Relaxed structures: W3Re

In W3Re, every Re atom was replaced by Mn, Fe or Mo. Each began in the structure of W3Re, and the atoms and the lattice relaxed within its symmetry.

W3Re (R-3m), relaxed in r2SCAN (VASP):
{"group": "R-3m", "cell": {"a": 8.871, "c": 2.725}, "sites": [["Re", "3a", 0, 0, 0], ["W", "9e", 0, 0.5, 0]]}

W3Mn (R-3m), spin-polarized, relaxed in PBEsol (VASP):
{"group": "R-3m", "cell": {"a": 8.697, "c": 2.686}, "sites": [["Mn", "3a", 0, 0, 0], ["W", "9e", 0, 0.5, 0]]}

W3Mn (R-3m), spin-polarized, relaxed in r2SCAN (VASP) (doubtful):
{"group": "R-3m", "cell": {"a": 8.779, "c": 2.681}, "sites": [["Mn", "3a", 0, 0, 0], ["W", "9e", 0, 0.5, 0]]}

W3Fe (R-3m), spin-polarized, relaxed in PBEsol (VASP):
{"group": "R-3m", "cell": {"a": 8.739, "c": 2.669}, "sites": [["Fe", "3a", 0, 0, 0], ["W", "9e", 0, 0.5, 0]]}

W3Fe (R-3m), spin-polarized, relaxed in r2SCAN (VASP):
{"group": "R-3m", "cell": {"a": 8.798, "c": 2.666}, "sites": [["Fe", "3a", 0, 0, 0], ["W", "9e", 0, 0.5, 0]]}

W3Mo (R-3m), relaxed in r2SCAN (VASP):
{"group": "R-3m", "cell": {"a": 8.917, "c": 2.739}, "sites": [["Mo", "3a", 0, 0, 0], ["W", "9e", 0, 0.5, 0]]}

W3Mn (R-3m), held on the lattice of W3Re, spin-polarized, relaxed in PBEsol (VASP):
{"group": "R-3m", "cell": {"a": 8.864, "c": 2.723}, "sites": [["Mn", "3a", 0, 0, 0], ["W", "9e", 0, 0.5, 0]]}

W3Mn (R-3m), held on the lattice of W3Re, spin-polarized, relaxed in r2SCAN (VASP) (doubtful):
{"group": "R-3m", "cell": {"a": 8.871, "c": 2.725}, "sites": [["Mn", "3a", 0, 0, 0], ["W", "9e", 0, 0.5, 0]]}
